Relaxed structures: SrMg5

In SrMg5, every Sr atom was replaced by Na or Eu. Each began in the structure of SrMg5, and the atoms and the lattice relaxed within its symmetry.

SrMg5 (P6/mmm), relaxed in vdW-DF3-opt2 (Quantum ESPRESSO):
{"group": "P6/mmm", "cell": {"a": 6.169, "c": 5.002}, "sites": [["Mg", "2c", "1/3", "2/3", 0], ["Mg", "3g", 0, 0.5, 0.5], ["Sr", "1a", 0, 0, 0]]}

SrMg5 (P6/mmm), relaxed in LDA+U (VASP):
{"group": "P6/mmm", "cell": {"a": 6.068, "c": 4.941}, "sites": [["Mg", "2c", "1/3", "2/3", 0], ["Mg", "3g", 0, 0.5, 0.5], ["Sr", "1a", 0, 0, 0]]}

SrMg5 (P6/mmm), relaxed in HSE12s (our DFT code):
{"group": "P6/mmm", "cell": {"a": 6.244, "c": 5.011}, "sites": [["Mg", "2c", "1/3", "2/3", 0], ["Mg", "3g", 0, 0.5, 0.5], ["Sr", "1a", 0, 0, 0]]}

SrMg5 (P6/mmm), relaxed in HSE06 (our DFT code):
{"group": "P6/mmm", "cell": {"a": 6.238, "c": 5.004}, "sites": [["Mg", "2c", "1/3", "2/3", 0], ["Mg", "3g", 0, 0.5, 0.5], ["Sr", "1a", 0, 0, 0]]}

SrMg5 (P6/mmm), relaxed in BLYP (SIESTA):
{"group": "P6/mmm", "cell": {"a": 6.24, "c": 5.039}, "sites": [["Mg", "2c", "1/3", "2/3", 0], ["Mg", "3g", 0, 0.5, 0.5], ["Sr", "1a", 0, 0, 0]]}

NaMg5 (P6/mmm), unstable to distortion according to a learned potential, relaxed in vdW-DF3-opt2 (Quantum ESPRESSO):
{"group": "P6/mmm", "cell": {"a": 6.042, "c": 5.079}, "sites": [["Mg", "2c", "1/3", "2/3", 0], ["Mg", "3g", 0, 0.5, 0.5], ["Na", "1a", 0, 0, 0]]}

NaMg5 (P6/mmm), unstable to distortion according to a learned potential, relaxed in LDA+U (VASP):
{"group": "P6/mmm", "cell": {"a": 5.944, "c": 5.009}, "sites": [["Mg", "2c", "1/3", "2/3", 0], ["Mg", "3g", 0, 0.5, 0.5], ["Na", "1a", 0, 0, 0]]}

NaMg5 (P6/mmm), unstable to distortion according to a learned potential, relaxed in r2SCAN (our DFT code):
{"group": "P6/mmm", "cell": {"a": 6.059, "c": 5.079}, "sites": [["Mg", "2c", "1/3", "2/3", 0], ["Mg", "3g", 0, 0.5, 0.5], ["Na", "1a", 0, 0, 0]]}

NaMg5 (P6/mmm), unstable to distortion according to a learned potential, relaxed in HSE06 (our DFT code):
{"group": "P6/mmm", "cell": {"a": 6.065, "c": 5.104}, "sites": [["Mg", "2c", "1/3", "2/3", 0], ["Mg", "3g", 0, 0.5, 0.5], ["Na", "1a", 0, 0, 0]]}

NaMg5 (P6/mmm), unstable to distortion according to a learned potential, relaxed in BLYP (SIESTA):
{"group": "P6/mmm", "cell": {"a": 6.098, "c": 5.119}, "sites": [["Mg", "2c", "1/3", "2/3", 0], ["Mg", "3g", 0, 0.5, 0.5], ["Na", "1a", 0, 0, 0]]}

EuMg5 (P6/mmm), spin-polarized, relaxed in LDA+U (VASP):
{"group": "P6/mmm", "cell": {"a": 6.003, "c": 4.942}, "sites": [["Eu", "1a", 0, 0, 0], ["Mg", "2c", "1/3", "2/3", 0], ["Mg", "3g", 0, 0.5, 0.5]]}

EuMg5 (P6/mmm), spin-polarized, relaxed in r2SCAN (our DFT code):
{"group": "P6/mmm", "cell": {"a": 6.113, "c": 5.005}, "sites": [["Eu", "1a", 0, 0, 0], ["Mg", "2c", "1/3", "2/3", 0], ["Mg", "3g", 0, 0.5, 0.5]]}

EuMg5 (P6/mmm), spin-polarized, relaxed in HSE12s (our DFT code):
{"group": "P6/mmm", "cell": {"a": 6.206, "c": 5.017}, "sites": [["Eu", "1a", 0, 0, 0], ["Mg", "2c", "1/3", "2/3", 0], ["Mg", "3g", 0, 0.5, 0.5]]}

EuMg5 (P6/mmm), spin-polarized, relaxed in HSE06 (our DFT code):
{"group": "P6/mmm", "cell": {"a": 6.186, "c": 5.007}, "sites": [["Eu", "1a", 0, 0, 0], ["Mg", "2c", "1/3", "2/3", 0], ["Mg", "3g", 0, 0.5, 0.5]]}

NaMg5 (P6/mmm), held on the lattice of SrMg5, relaxed in PBEsol (our DFT code):
{"group": "P6/mmm", "cell": {"a": 6.154, "c": 5.0}, "sites": [["Mg", "2c", "1/3", "2/3", 0], ["Mg", "3g", 0, 0.5, 0.5], ["Na", "1a", 0, 0, 0]]}

NaMg5 (P6/mmm), held on the lattice of SrMg5, relaxed in LDA+U (VASP):
{"group": "P6/mmm", "cell": {"a": 6.068, "c": 4.942}, "sites": [["Mg", "2c", "1/3", "2/3", 0], ["Mg", "3g", 0, 0.5, 0.5], ["Na", "1a", 0, 0, 0]]}

NaMg5 (P6/mmm), held on the lattice of SrMg5, relaxed in r2SCAN (our DFT code):
{"group": "P6/mmm", "cell": {"a": 6.207, "c": 5.012}, "sites": [["Mg", "2c", "1/3", "2/3", 0], ["Mg", "3g", 0, 0.5, 0.5], ["Na", "1a", 0, 0, 0]]}

NaMg5 (P6/mmm), held on the lattice of SrMg5, relaxed in HSE06 (our DFT code):
{"group": "P6/mmm", "cell": {"a": 6.238, "c": 5.006}, "sites": [["Mg", "2c", "1/3", "2/3", 0], ["Mg", "3g", 0, 0.5, 0.5], ["Na", "1a", 0, 0, 0]]}
